Relaxed structures: IrGa4Al

In IrGa4Al, a fraction x of the Ir atoms was replaced by Rh. Every composition used one cell of 12 atoms with 2 of these sites, and the atoms and the lattice relaxed.

IrGa4Al (I4/mcm), relaxed in OFR2 (VASP):
{"group": "I4/mcm", "cell": {"a": 6.367, "c": 9.631}, "sites": [["Al", "4c", 0, 0, 0], ["Ga", "16l", 0.1488, 0.3512, 0.3593], ["Ir", "4a", 0, 0, 0.25]]}

IrRhGa8Al2 (I422), relaxed in PBEsol (our DFT code):
{"group": "I422", "cell": {"a": 6.348, "c": 9.716}, "sites": [["Al", "4e", 0, 0, 0.2485], ["Ga", "16k", 0.1489, 0.3504, 0.1096], ["Ir", "2b", 0, 0, 0.5], ["Rh", "2a", 0, 0, 0]]}

IrRhGa8Al2 (I422), relaxed in OFR2 (VASP):
{"group": "I422", "cell": {"a": 6.346, "c": 9.643}, "sites": [["Al", "4e", 0, 0, 0.2484], ["Ga", "16k", 0.1487, 0.3506, 0.1095], ["Ir", "2b", 0, 0, 0.5], ["Rh", "2a", 0, 0, 0]]}

IrRhGa8Al2 (I422), relaxed in HSE06 (our DFT code):
{"group": "I422", "cell": {"a": 6.45, "c": 9.587}, "sites": [["Al", "4e", 0, 0, 0.2481], ["Ga", "16k", 0.1516, 0.3484, 0.1083], ["Ir", "2b", 0, 0, 0.5], ["Rh", "2a", 0, 0, 0]]}

RhGa4Al (I4/mcm), relaxed in PBEsol (our DFT code):
{"group": "I4/mcm", "cell": {"a": 6.324, "c": 9.742}, "sites": [["Al", "4c", 0, 0, 0], ["Ga", "16l", 0.1497, 0.3503, 0.36], ["Rh", "4a", 0, 0, 0.25]]}

RhGa4Al (I4/mcm), relaxed in OFR2 (VASP):
{"group": "I4/mcm", "cell": {"a": 6.317, "c": 9.677}, "sites": [["Al", "4c", 0, 0, 0], ["Ga", "16l", 0.1492, 0.3508, 0.36], ["Rh", "4a", 0, 0, 0.25]]}

RhGa4Al (I4/mcm), relaxed in HSE06 (our DFT code):
{"group": "I4/mcm", "cell": {"a": 6.427, "c": 9.611}, "sites": [["Al", "4c", 0, 0, 0], ["Ga", "16l", 0.1518, 0.3482, 0.3586], ["Rh", "4a", 0, 0, 0.25]]}
